Relaxed structures: Cu2Al3

Biaxial strain was applied to Cu2Al3 in the (0001) plane. Positive strain is tensile. The atoms and the rest of the lattice relaxed, so that the only stress is the imposed one.

Cu2Al3 (P-3m1), relaxed in rVV10 (VASP):
{"group": "P-3m1", "cell": {"a": 4.156, "c": 5.075}, "sites": [["Al", "1a", 0, 0, 0], ["Al", "2d", "1/3", "2/3", 0.3499], ["Cu", "2d", "1/3", "2/3", 0.8372]]}

Cu2Al3 (P-3m1), -2% biaxial strain in the (0001) plane, relaxed in PBEsol (our DFT code):
{"group": "P-3m1", "cell": {"a": 4.016, "c": 5.029}, "sites": [["Al", "1a", 0, 0, 0], ["Al", "2d", "1/3", "2/3", 0.3511], ["Cu", "2d", "1/3", "2/3", 0.8399]]}

Cu2Al3 (P-3m1), -2% biaxial strain in the (0001) plane, relaxed in rVV10 (VASP):
{"group": "P-3m1", "cell": {"a": 4.073, "c": 5.124}, "sites": [["Al", "1a", 0, 0, 0], ["Al", "2d", "1/3", "2/3", 0.3501], ["Cu", "2d", "1/3", "2/3", 0.835]]}

Cu2Al3 (P-3m1), -2% biaxial strain in the (0001) plane, relaxed in r2SCAN (our DFT code):
{"group": "P-3m1", "cell": {"a": 4.021, "c": 5.029}, "sites": [["Al", "1a", 0, 0, 0], ["Al", "2d", "1/3", "2/3", 0.3499], ["Cu", "2d", "1/3", "2/3", 0.8384]]}

Cu2Al3 (P-3m1), -1% biaxial strain in the (0001) plane, relaxed in PBEsol (our DFT code):
{"group": "P-3m1", "cell": {"a": 4.057, "c": 5.005}, "sites": [["Al", "1a", 0, 0, 0], ["Al", "2d", "1/3", "2/3", 0.3511], ["Cu", "2d", "1/3", "2/3", 0.841]]}

Cu2Al3 (P-3m1), -1% biaxial strain in the (0001) plane, relaxed in rVV10 (VASP):
{"group": "P-3m1", "cell": {"a": 4.114, "c": 5.098}, "sites": [["Al", "1a", 0, 0, 0], ["Al", "2d", "1/3", "2/3", 0.3499], ["Cu", "2d", "1/3", "2/3", 0.8361]]}

Cu2Al3 (P-3m1), -1% biaxial strain in the (0001) plane, relaxed in r2SCAN (our DFT code):
{"group": "P-3m1", "cell": {"a": 4.062, "c": 5.008}, "sites": [["Al", "1a", 0, 0, 0], ["Al", "2d", "1/3", "2/3", 0.3499], ["Cu", "2d", "1/3", "2/3", 0.8393]]}

Cu2Al3 (P-3m1), +1% biaxial strain in the (0001) plane, relaxed in PBEsol (our DFT code):
{"group": "P-3m1", "cell": {"a": 4.139, "c": 4.966}, "sites": [["Al", "1a", 0, 0, 0], ["Al", "2d", "1/3", "2/3", 0.3515], ["Cu", "2d", "1/3", "2/3", 0.8433]]}

Cu2Al3 (P-3m1), +1% biaxial strain in the (0001) plane, relaxed in rVV10 (VASP):
{"group": "P-3m1", "cell": {"a": 4.197, "c": 5.053}, "sites": [["Al", "1a", 0, 0, 0], ["Al", "2d", "1/3", "2/3", 0.35], ["Cu", "2d", "1/3", "2/3", 0.8382]]}

Cu2Al3 (P-3m1), +1% biaxial strain in the (0001) plane, relaxed in r2SCAN (our DFT code):
{"group": "P-3m1", "cell": {"a": 4.144, "c": 4.976}, "sites": [["Al", "1a", 0, 0, 0], ["Al", "2d", "1/3", "2/3", 0.3502], ["Cu", "2d", "1/3", "2/3", 0.841]]}

Cu2Al3 (P-3m1), +2% biaxial strain in the (0001) plane, relaxed in PBEsol (our DFT code):
{"group": "P-3m1", "cell": {"a": 4.18, "c": 4.946}, "sites": [["Al", "1a", 0, 0, 0], ["Al", "2d", "1/3", "2/3", 0.352], ["Cu", "2d", "1/3", "2/3", 0.8447]]}

Cu2Al3 (P-3m1), +2% biaxial strain in the (0001) plane, relaxed in rVV10 (VASP):
{"group": "P-3m1", "cell": {"a": 4.239, "c": 5.031}, "sites": [["Al", "1a", 0, 0, 0], ["Al", "2d", "1/3", "2/3", 0.3504], ["Cu", "2d", "1/3", "2/3", 0.8397]]}

Cu2Al3 (P-3m1), +2% biaxial strain in the (0001) plane, relaxed in r2SCAN (our DFT code):
{"group": "P-3m1", "cell": {"a": 4.185, "c": 4.961}, "sites": [["Al", "1a", 0, 0, 0], ["Al", "2d", "1/3", "2/3", 0.3505], ["Cu", "2d", "1/3", "2/3", 0.8421]]}

Cu2Al3 (P-3m1), +2% biaxial strain in the (0001) plane, other dimensions held, relaxed in PBEsol (our DFT code):
{"group": "P-3m1", "cell": {"a": 4.18, "c": 4.984}, "sites": [["Al", "1a", 0, 0, 0], ["Al", "2d", "1/3", "2/3", 0.3515], ["Cu", "2d", "1/3", "2/3", 0.8437]]}

Cu2Al3 (P-3m1), +2% biaxial strain in the (0001) plane, other dimensions held, relaxed in rVV10 (VASP):
{"group": "P-3m1", "cell": {"a": 4.239, "c": 5.074}, "sites": [["Al", "1a", 0, 0, 0], ["Al", "2d", "1/3", "2/3", 0.3498], ["Cu", "2d", "1/3", "2/3", 0.8384]]}

Cu2Al3 (P-3m1), +2% biaxial strain in the (0001) plane, other dimensions held, relaxed in r2SCAN (our DFT code):
{"group": "P-3m1", "cell": {"a": 4.185, "c": 4.992}, "sites": [["Al", "1a", 0, 0, 0], ["Al", "2d", "1/3", "2/3", 0.3501], ["Cu", "2d", "1/3", "2/3", 0.8413]]}
